Relaxed structures: AgCuF6

Films of AgCuF6 with (10-10) faces were cut to different thicknesses. Each has the bulk's composition, and bare surfaces. The in-plane lattice was held at the bulk's, and all atoms relaxed.

The (10-10) surface of AgCuF6 (R-3), 4.5 Å film, spin-polarized, relaxed in r2SCAN:
24
Lattice="13.6856 0.0002 0 -0.0001 5.0254 0 0 0 16.713" pbc="T T F"
F 12.692 3.279 6.353
F 10.304 3.822 6.4
F 3.647 1.159 6.901
Cu 11.284 2.521 6.969
F 7.836 4.736 7.022
F 0.953 4.829 7.277
F 9.75 1.66 7.385
F 6.221 1.397 7.701
F 2.982 3.492 7.698
F 12.368 1.325 7.809
Ag 4.669 2.457 7.853
Cu 2.281 0 8.357
Ag 9.124 0 8.357
Ag 13.578 2.568 8.86
F 5.879 3.7 8.904
F 1.579 1.534 9.015
F 12.026 3.629 9.012
F 8.497 3.366 9.328
F 3.608 0.197 9.436
F 10.411 0.29 9.691
Cu 6.963 2.505 9.744
F 0.914 3.867 9.812
F 7.943 1.204 10.313
F 5.555 1.747 10.36

The (10-10) surface of AgCuF6 (R-3), 4.5 Å film, spin-polarized, relaxed in PBEsol:
24
Lattice="13.5311 0.0002 0 -0.0001 5.2427 0 0 0 16.713" pbc="T T F"
F 12.585 3.442 6.544
F 10.167 3.953 6.62
F 3.385 1.253 6.881
F 7.726 5.165 7.002
Cu 11.188 2.652 7.167
F 0.875 5.144 7.325
F 6.011 1.461 7.516
F 9.677 1.729 7.518
F 2.865 3.689 7.594
Ag 4.493 2.564 7.726
F 12.281 1.455 7.997
Cu 2.255 0 8.357
Ag 9.02 0 8.357
F 5.76 3.788 8.717
Ag 0.017 2.679 8.987
F 1.645 1.554 9.119
F 8.364 3.514 9.195
F 12.03 3.782 9.198
F 3.635 0.098 9.388
Cu 6.853 2.591 9.546
F 10.315 0.078 9.711
F 1.125 3.99 9.832
F 7.874 1.29 10.093
F 5.456 1.802 10.169

The (10-10) surface of AgCuF6 (R-3), 6.1 Å film, spin-polarized, relaxed in r2SCAN:
32
Lattice="13.6856 0.0002 0 -0.0001 5.0254 0 0 0 18.2282" pbc="T T F"
F 12.067 3.948 5.755
F 0.959 4.341 6.719
F 8.017 0.823 6.756
Cu 11.411 2.835 6.898
F 2.731 1.135 7.237
F 3.473 3.715 7.249
F 10.776 1.147 7.3
F 9.795 3.636 7.289
Ag 4.382 2.06 7.721
F 5.281 0.438 8.057
Cu 2.019 4.603 8.135
Ag 9.148 0.337 8.245
F 12.434 2.761 8.448
F 5.994 2.911 8.398
F 1.487 3.024 8.944
F 0.638 0.505 8.984
F 8.485 2.008 9.244
F 7.636 4.514 9.284
F 3.129 4.627 9.83
F 10.375 4.778 9.78
Ag 13.661 2.176 9.983
Cu 7.104 2.935 10.094
F 3.842 2.075 10.171
Ag 4.741 0.453 10.507
F 12.033 1.366 10.928
F 13.013 3.902 10.94
F 6.392 1.378 10.992
F 5.65 3.824 10.979
Cu 11.398 4.703 11.33
F 1.106 1.69 11.473
F 8.164 3.197 11.509
F 10.742 3.59 12.473

The (10-10) surface of AgCuF6 (R-3), 6.1 Å film, spin-polarized, relaxed in PBEsol:
32
Lattice="13.5311 0.0002 0 -0.0001 5.2427 0 0 0 18.2282" pbc="T T F"
F 12.428 4.084 6.062
F 8.036 0.663 6.422
F 10.694 1.316 7.024
Cu 11.485 2.962 7.001
F 9.882 3.883 7.025
F 0.748 4.608 7.196
F 2.597 1.128 7.416
F 3.256 3.796 7.403
Ag 4.216 2.146 7.762
Ag 9.128 0.356 7.936
F 5.182 0.534 7.986
F 5.853 3.095 8.256
Cu 1.965 4.816 8.458
F 12.252 2.63 8.728
F 8.261 1.956 8.836
F 7.706 4.563 8.89
F 1.314 3.301 9.338
F 0.759 0.666 9.392
F 10.299 5.234 9.5
Cu 7.055 3.048 9.77
F 3.167 4.769 9.972
F 3.838 2.087 10.242
Ag 13.423 2.266 10.292
Ag 4.804 0.475 10.466
F 6.423 1.493 10.812
F 5.764 4.068 10.825
F 8.272 3.256 11.032
F 11.857 1.306 11.204
F 12.669 3.981 11.203
Cu 11.066 4.902 11.228
F 0.984 1.958 11.806
F 10.123 3.78 12.166
